Relaxed structures: Ti7WC6N2

In Ti7WC6N2, one Ti atom in 14 (site 1 of 7) was replaced by Mo, Hf or Pb. All runs used one cell of 32 atoms, in which the atoms and the lattice relaxed.

Ti7WC6N2 (Pm), relaxed in r2SCAN:
{"group": "Pm", "cell": {"a": 5.27, "b": 3.045, "c": 10.099, "beta": 100.09}, "sites": [["C", "1a", 0.25, 0, 0.7523], ["C", "1a", 0.5015, 0, 0.5007], ["C", "1a", 0.7491, 0, 0.247], ["C", "1b", 0.2495, 0.5, 0.2467], ["C", "1b", 0.7501, 0.5, 0.7525], ["C", "1b", 0.9997, 0.5, 0.5003], ["N", "1a", 0.0002, 0, 0.9997], ["N", "1b", 0.4994, 0.5, 0.9999], ["Ti", "1a", 0.1271, 0, 0.3764], ["Ti", "1a", 0.3756, 0, 0.1266], ["Ti", "1a", 0.6217, 0, 0.8721], ["Ti", "1b", 0.1253, 0.5, 0.8758], ["Ti", "1b", 0.3752, 0.5, 0.6253], ["Ti", "1b", 0.6252, 0.5, 0.3732], ["Ti", "1b", 0.8758, 0.5, 0.1258], ["W", "1a", 0.8744, 0, 0.6257]]}

Ti7WC6N2 (Pm), relaxed in PBEsol:
{"group": "Pm", "cell": {"a": 5.234, "b": 3.023, "c": 10.028, "beta": 100.08}, "sites": [["C", "1a", 0.2505, 0, 0.7521], ["C", "1a", 0.5009, 0, 0.5005], ["C", "1a", 0.7493, 0, 0.2474], ["C", "1b", 0, 0.5, 0.4998], ["C", "1b", 0.2496, 0.5, 0.247], ["C", "1b", 0.7498, 0.5, 0.7526], ["N", "1a", 0.0001, 0, 0.9998], ["N", "1b", 0.4996, 0.5, 0], ["Ti", "1a", 0.1267, 0, 0.3757], ["Ti", "1a", 0.3752, 0, 0.1259], ["Ti", "1a", 0.6225, 0, 0.8733], ["Ti", "1b", 0.1257, 0.5, 0.8765], ["Ti", "1b", 0.3752, 0.5, 0.6254], ["Ti", "1b", 0.6249, 0.5, 0.373], ["Ti", "1b", 0.8755, 0.5, 0.1252], ["W", "1a", 0.8746, 0, 0.6257]]}

Ti7WC6N2 (Pm), relaxed in r2SCAN+rVV10:
{"group": "Pm", "cell": {"a": 5.261, "b": 3.039, "c": 10.083, "beta": 100.08}, "sites": [["C", "1a", 0.2501, 0, 0.7523], ["C", "1a", 0.5013, 0, 0.5007], ["C", "1a", 0.7491, 0, 0.2471], ["C", "1b", 0.2495, 0.5, 0.2467], ["C", "1b", 0.7501, 0.5, 0.7526], ["C", "1b", 0.9998, 0.5, 0.5002], ["N", "1a", 0.0002, 0, 0.9997], ["N", "1b", 0.4995, 0.5, 0.9999], ["Ti", "1a", 0.1271, 0, 0.3763], ["Ti", "1a", 0.3755, 0, 0.1265], ["Ti", "1a", 0.6218, 0, 0.8722], ["Ti", "1b", 0.1253, 0.5, 0.876], ["Ti", "1b", 0.3753, 0.5, 0.6253], ["Ti", "1b", 0.6252, 0.5, 0.3731], ["Ti", "1b", 0.8757, 0.5, 0.1257], ["W", "1a", 0.8745, 0, 0.6258]]}

Ti7WC6N2 (Pm), relaxed in HSE06:
{"group": "Pm", "cell": {"a": 5.241, "b": 3.029, "c": 10.039, "beta": 100.08}, "sites": [["C", "1a", 0.2509, 0, 0.7525], ["C", "1a", 0.5005, 0, 0.5005], ["C", "1a", 0.7489, 0, 0.247], ["C", "1b", 0.0003, 0.5, 0.4996], ["C", "1b", 0.2496, 0.5, 0.2463], ["C", "1b", 0.7495, 0.5, 0.753], ["N", "1a", 0.0004, 0, 0.9997], ["N", "1b", 0.4994, 0.5, 0.0002], ["Ti", "1a", 0.1272, 0, 0.377], ["Ti", "1a", 0.3757, 0, 0.127], ["Ti", "1a", 0.6215, 0, 0.8713], ["Ti", "1b", 0.1247, 0.5, 0.8754], ["Ti", "1b", 0.3755, 0.5, 0.6251], ["Ti", "1b", 0.6256, 0.5, 0.3735], ["Ti", "1b", 0.8758, 0.5, 0.126], ["W", "1a", 0.8746, 0, 0.6258]]}

Mo substituting for Ti (site 1 of 7) in Ti7WC6N2 (Pm), 1 in 14, relaxed in r2SCAN:
32
Lattice="-5.2725 3.0457 0.0057 -5.2725 -3.0457 0.0057 3.5042 0 9.9357" pbc="T T T"
N 0.002 0 0.006
Ti -6.153 -1.522 1.252
Ti -8.785 0 1.258
Ti -3.519 0 1.279
Ti -6.153 1.522 1.252
C -4.389 -1.52 2.459
C -7.029 0 2.467
C -1.76 0 2.457
C -4.389 1.52 2.459
Ti -2.631 -1.519 3.714
Ti -5.257 0 3.739
Mo 0.029 0 3.723
Ti -2.631 1.519 3.714
C -6.161 -1.515 4.985
C -8.783 0 4.986
C -3.515 0 4.975
C -6.161 1.515 4.985
Ti -4.408 -1.52 6.224
W -7.061 0 6.201
W -1.774 0 6.238
Ti -4.408 1.52 6.224
C -2.649 -1.523 7.482
C -5.287 0 7.483
C -0.012 0 7.475
C -2.649 1.523 7.482
Ti -0.887 -1.524 8.706
Ti -3.532 0 8.679
Ti 1.734 0 8.67
Ti -0.887 1.524 8.706
N -4.406 -1.52 9.942
N -1.771 0 9.936
N -4.406 1.52 9.942

Mo substituting for Ti (site 1 of 7) in Ti7WC6N2 (Pm), 1 in 14, relaxed in PBEsol:
32
Lattice="-5.236 3.0248 0.0049 -5.236 -3.0248 0.0049 3.4814 0 9.8671" pbc="T T T"
N -7.855 -1.511 0.007
N 0.001 0 0.005
N -7.855 1.511 0.007
Ti -6.111 -1.511 1.236
Ti -8.725 0 1.241
Ti -6.111 1.511 1.236
Ti -3.493 0 1.26
C -4.36 -1.51 2.444
C -1.748 0 2.443
C -4.36 1.51 2.444
C -6.981 0 2.452
Ti -2.615 -1.511 3.686
Ti -5.224 0 3.707
Mo 0.021 0 3.69
Ti -2.615 1.511 3.686
C -6.114 -1.505 4.943
C -8.725 0 4.947
C -3.492 0 4.938
C -6.114 1.505 4.943
Ti -4.374 -1.51 6.181
W -7.003 0 6.167
W -1.759 0 6.193
Ti -4.374 1.51 6.181
C -2.632 -1.513 7.431
C -5.247 0 7.429
C -0.008 0 7.422
C -2.632 1.513 7.431
Ti -3.507 0 8.627
Ti 1.725 0 8.622
Ti -0.879 -1.513 8.652
Ti -0.879 1.513 8.652
N -1.757 0 9.869

Mo substituting for Ti (site 1 of 7) in Ti7WC6N2 (Pm), 1 in 14, relaxed in r2SCAN+rVV10:
32
Lattice="-5.2638 3.0409 0.0052 -5.2638 -3.0409 0.0052 3.4994 0 9.9171" pbc="T T T"
N 0.002 0 0.005
Ti -6.143 -1.519 1.249
Ti -6.143 1.519 1.249
Ti -8.771 0 1.254
Ti -3.513 0 1.274
C -4.382 -1.517 2.454
C -7.017 0 2.462
C -1.758 0 2.452
C -4.382 1.517 2.454
Ti -2.627 -1.517 3.706
Ti -5.249 0 3.731
Mo 0.027 0 3.717
Ti -2.627 1.517 3.706
C -6.15 -1.512 4.974
C -8.769 0 4.976
C -3.51 0 4.965
C -6.15 1.512 4.974
Ti -4.399 -1.517 6.212
W -7.048 0 6.19
W -1.769 0 6.224
Ti -4.399 1.517 6.212
C -2.644 -1.521 7.468
C -5.277 0 7.469
C -0.011 0 7.461
C -2.644 1.521 7.468
Ti -0.885 -1.521 8.689
Ti -3.526 0 8.664
Ti 1.732 0 8.655
Ti -0.885 1.521 8.689
N -4.398 -1.518 9.923
N -1.767 0 9.917
N -4.398 1.518 9.923

Mo substituting for Ti (site 1 of 7) in Ti7WC6N2 (Pm), 1 in 14, relaxed in HSE06:
32
Lattice="-5.2446 3.0294 0.005 -5.2446 -3.0294 0.005 3.487 0 9.8713" pbc="T T T"
N -7.868 -1.511 0.007
N 0.003 0 0.009
N -7.868 1.511 0.007
Ti -6.118 -1.516 1.248
Ti -6.118 1.516 1.248
Ti -8.738 0 1.252
Ti -3.499 0 1.273
C -4.364 -1.511 2.44
C -6.992 0 2.45
C -1.753 0 2.439
C -4.364 1.511 2.44
Ti -2.618 -1.509 3.689
Ti -5.226 0 3.717
Mo 0.024 0 3.717
Ti -2.618 1.509 3.689
C -6.124 -1.504 4.946
C -3.501 0 4.937
C -6.124 1.504 4.946
C -8.739 0 4.951
W -7.025 0 6.145
Ti -4.382 -1.512 6.183
W -1.76 0 6.196
Ti -4.382 1.512 6.183
C -2.638 -1.515 7.437
C -5.254 0 7.436
C -0.006 0 7.428
C -2.638 1.515 7.437
Ti -0.885 -1.515 8.644
Ti -3.513 0 8.62
Ti 1.723 0 8.609
Ti -0.885 1.515 8.644
N -1.76 0 9.869

Hf substituting for Ti (site 1 of 7) in Ti7WC6N2 (Pm), 1 in 14, relaxed in r2SCAN:
32
Lattice="-5.2976 3.0594 0.0037 -5.2976 -3.0594 0.0037 3.5248 0 9.995" pbc="T T T"
Ti -6.184 -1.522 1.241
Ti -8.82 0 1.25
Ti -3.533 0 1.244
Ti -6.184 1.522 1.241
C -4.397 -1.502 2.435
C -1.799 0 2.438
C -4.397 1.502 2.435
C -7.065 0 2.467
Ti -2.648 -1.53 3.729
Ti -2.648 1.53 3.729
Ti -5.289 0 3.764
Hf 0.004 0 3.762
C -6.205 -1.498 5.042
C -8.789 0 5.048
C -3.528 0 5.017
C -6.205 1.498 5.042
Ti -4.414 -1.521 6.276
W -7.069 0 6.279
W -1.788 0 6.283
Ti -4.414 1.521 6.276
C -2.66 -1.526 7.536
C -5.303 0 7.536
C -0.011 0 7.528
C -2.66 1.526 7.536
Ti -3.551 0 8.723
Ti 1.751 0 8.714
Ti -0.889 -1.53 8.756
Ti -0.889 1.53 8.756
N -4.422 -1.525 9.992
N -7.069 0 9.99
N -1.776 0 9.987
N -4.422 1.525 9.992

Hf substituting for Ti (site 1 of 7) in Ti7WC6N2 (Pm), 1 in 14, relaxed in PBEsol:
32
Lattice="-5.2616 3.0381 0.0036 -5.2616 -3.0381 0.0036 3.501 0 9.9259" pbc="T T T"
Ti -6.142 -1.512 1.226
Ti -8.762 0 1.234
Ti -3.509 0 1.223
Ti -6.142 1.512 1.226
C -4.366 -1.489 2.419
C -1.79 0 2.422
C -4.366 1.489 2.419
C -7.016 0 2.454
Ti -2.63 -1.519 3.701
Ti -5.255 0 3.731
Hf 0.004 0 3.729
Ti -2.63 1.519 3.701
C -6.161 -1.487 5.005
C -8.73 0 5.012
C -3.506 0 4.98
C -6.161 1.487 5.005
Ti -4.384 -1.512 6.234
W -7.02 0 6.243
W -1.773 0 6.238
Ti -4.384 1.512 6.234
C -2.643 -1.516 7.485
C -5.264 0 7.483
C -0.008 0 7.475
C -2.643 1.516 7.485
Ti -0.882 -1.519 8.702
Ti -3.524 0 8.674
Ti 1.74 0 8.667
Ti -0.882 1.519 8.702
N -4.391 -1.515 9.922
N -7.021 0 9.922
N -1.764 0 9.919
N -4.391 1.515 9.922

Hf substituting for Ti (site 1 of 7) in Ti7WC6N2 (Pm), 1 in 14, relaxed in r2SCAN+rVV10:
32
Lattice="-5.288 3.0538 0.0035 -5.288 -3.0538 0.0035 3.5187 0 9.9791" pbc="T T T"
Ti -6.173 -1.519 1.238
Ti -8.805 0 1.246
Ti -3.527 0 1.24
Ti -6.173 1.519 1.238
C -4.389 -1.499 2.431
C -1.796 0 2.434
C -4.389 1.499 2.431
C -7.052 0 2.464
Ti -2.643 -1.527 3.722
Ti -2.643 1.527 3.722
Ti -5.28 0 3.757
Hf 0.004 0 3.755
C -6.193 -1.495 5.033
C -8.774 0 5.039
C -3.522 0 5.009
C -6.193 1.495 5.033
Ti -4.405 -1.519 6.266
W -7.055 0 6.271
W -1.783 0 6.273
Ti -4.405 1.519 6.266
C -2.655 -1.523 7.525
C -5.292 0 7.524
C -0.01 0 7.516
C -2.655 1.523 7.525
Ti -0.887 -1.527 8.743
Ti -3.543 0 8.71
Ti 1.748 0 8.702
Ti -0.887 1.527 8.743
N -4.414 -1.522 9.975
N -7.056 0 9.974
N -1.772 0 9.971
N -4.414 1.522 9.975

Hf substituting for Ti (site 1 of 7) in Ti7WC6N2 (Pm), 1 in 14, relaxed in HSE06:
32
Lattice="-5.2702 3.0445 0.0033 -5.2702 -3.0445 0.0033 3.5072 0 9.9411" pbc="T T T"
Ti -6.153 -1.514 1.236
Ti -8.775 0 1.245
Ti -3.515 0 1.236
Ti -6.153 1.514 1.236
C -4.372 -1.492 2.415
C -1.794 0 2.42
C -4.372 1.492 2.415
C -7.029 0 2.453
Ti -2.632 -1.522 3.712
Hf 0.004 0 3.744
Ti -2.632 1.522 3.712
Ti -5.263 0 3.751
C -6.171 -1.486 5.012
C -8.742 0 5.021
C -3.514 0 4.987
C -6.171 1.486 5.012
Ti -4.388 -1.514 6.24
W -1.775 0 6.248
Ti -4.388 1.514 6.24
W -7.03 0 6.25
C -2.65 -1.518 7.502
C -5.27 0 7.498
C -0.005 0 7.489
C -2.65 1.518 7.502
Ti -0.886 -1.523 8.705
Ti -3.531 0 8.668
Ti 1.742 0 8.66
Ti -0.886 1.523 8.705
N -4.399 -1.517 9.939
N -7.03 0 9.935
N -1.765 0 9.932
N -4.399 1.517 9.939

Pb substituting for Ti (site 1 of 7) in Ti7WC6N2 (Pm), 1 in 14, relaxed in r2SCAN:
32
Lattice="-5.3233 3.068 0.0111 -5.3233 -3.068 0.0111 3.5281 0 10.0726" pbc="T T T"
Ti -6.23 -1.512 1.224
Ti -8.852 0 1.247
Ti -3.551 0 1.214
Ti -6.23 1.512 1.224
C -4.393 -1.456 2.407
C -1.848 0 2.412
C -4.393 1.456 2.407
C -7.099 0 2.509
Pb 0.035 0 3.721
Ti -2.648 -1.53 3.776
Ti -5.314 0 3.795
Ti -2.648 1.53 3.776
C -0.947 -1.574 5.134
C -8.798 0 5.142
C -3.559 0 5.066
C -0.947 1.574 5.134
Ti -4.453 -1.527 6.349
Ti -4.453 1.527 6.349
W -7.106 0 6.439
W -1.831 0 6.373
C -2.69 -1.537 7.618
C -5.342 0 7.612
C -0.027 0 7.595
C -2.69 1.537 7.618
Ti -0.907 -1.535 8.836
Ti -3.575 0 8.786
Ti 1.747 0 8.783
Ti -0.907 1.535 8.836
N -4.457 -1.526 10.078
N -7.119 0 10.081
N -1.799 0 10.068
N -4.457 1.526 10.078

Pb substituting for Ti (site 1 of 7) in Ti7WC6N2 (Pm), 1 in 14, relaxed in PBEsol:
32
Lattice="-5.2867 3.0469 0.0109 -5.2867 -3.0469 0.0109 3.504 0 10.0049" pbc="T T T"
Ti -6.185 -1.502 1.21
Ti -8.792 0 1.231
Ti -3.526 0 1.185
Ti -6.185 1.502 1.21
C -4.36 -1.44 2.391
C -1.841 0 2.398
C -4.36 1.44 2.391
C -7.05 0 2.494
Ti -2.635 -1.517 3.744
Pb 0.034 0 3.693
Ti -2.635 1.517 3.744
Ti -5.28 0 3.765
C -3.537 0 5.029
C -0.94 -1.566 5.099
C -8.737 0 5.111
C -0.94 1.566 5.099
Ti -4.421 -1.515 6.312
W -1.815 0 6.331
Ti -4.421 1.515 6.312
W -7.058 0 6.396
C -0.024 0 7.543
C -2.673 -1.525 7.569
C -5.301 0 7.563
C -2.673 1.525 7.569
Ti -3.549 0 8.742
Ti 1.736 0 8.737
Ti -0.9 -1.525 8.782
Ti -0.9 1.525 8.782
N -4.426 -1.516 10.008
N -7.07 0 10.015
N -1.786 0 9.999
N -4.426 1.516 10.008

Pb substituting for Ti (site 1 of 7) in Ti7WC6N2 (Pm), 1 in 14, relaxed in r2SCAN+rVV10:
32
Lattice="-5.3132 3.0624 0.011 -5.3132 -3.0624 0.011 3.5214 0 10.0538" pbc="T T T"
Ti -6.217 -1.51 1.222
Ti -8.836 0 1.244
Ti -3.544 0 1.208
Ti -6.217 1.51 1.222
C -4.385 -1.454 2.403
C -1.844 0 2.409
C -4.385 1.454 2.403
C -7.086 0 2.504
Pb 0.034 0 3.714
Ti -2.644 -1.527 3.767
Ti -5.305 0 3.788
Ti -2.644 1.527 3.767
C -0.944 -1.571 5.123
C -8.783 0 5.132
C -3.553 0 5.055
C -0.944 1.571 5.123
Ti -4.444 -1.524 6.337
Ti -4.444 1.524 6.337
W -7.092 0 6.428
W -1.827 0 6.359
C -2.685 -1.534 7.604
C -5.331 0 7.598
C -0.026 0 7.58
C -2.685 1.534 7.604
Ti -0.905 -1.532 8.82
Ti -3.568 0 8.772
Ti 1.744 0 8.769
Ti -0.905 1.532 8.82
N -1.795 0 10.049
N -4.448 -1.524 10.059
N -7.105 0 10.063
N -4.448 1.524 10.059

Pb substituting for Ti (site 1 of 7) in Ti7WC6N2 (Pm), 1 in 14, relaxed in HSE06:
32
Lattice="-5.2923 3.0504 0.0107 -5.2923 -3.0504 0.0107 3.5082 0 10.011" pbc="T T T"
Ti -6.192 -1.504 1.224
Ti -8.802 0 1.246
Ti -3.531 0 1.208
Ti -6.192 1.504 1.224
C -4.368 -1.45 2.389
C -1.836 0 2.399
C -4.368 1.45 2.389
C -7.059 0 2.493
Pb 0.036 0 3.699
Ti -2.632 -1.522 3.755
Ti -5.289 0 3.783
Ti -2.632 1.522 3.755
C -3.543 0 5.032
C -0.936 -1.566 5.092
C -8.752 0 5.104
C -0.936 1.566 5.092
Ti -4.424 -1.519 6.304
W -1.818 0 6.324
Ti -4.424 1.519 6.304
W -7.062 0 6.409
C -0.022 0 7.549
C -2.678 -1.529 7.576
C -5.304 0 7.567
C -2.678 1.529 7.576
Ti -3.554 0 8.725
Ti 1.736 0 8.724
Ti -0.904 -1.527 8.776
Ti -0.904 1.527 8.776
N -4.431 -1.519 10.021
N -7.075 0 10.016
N -1.786 0 10.009
N -4.431 1.519 10.021
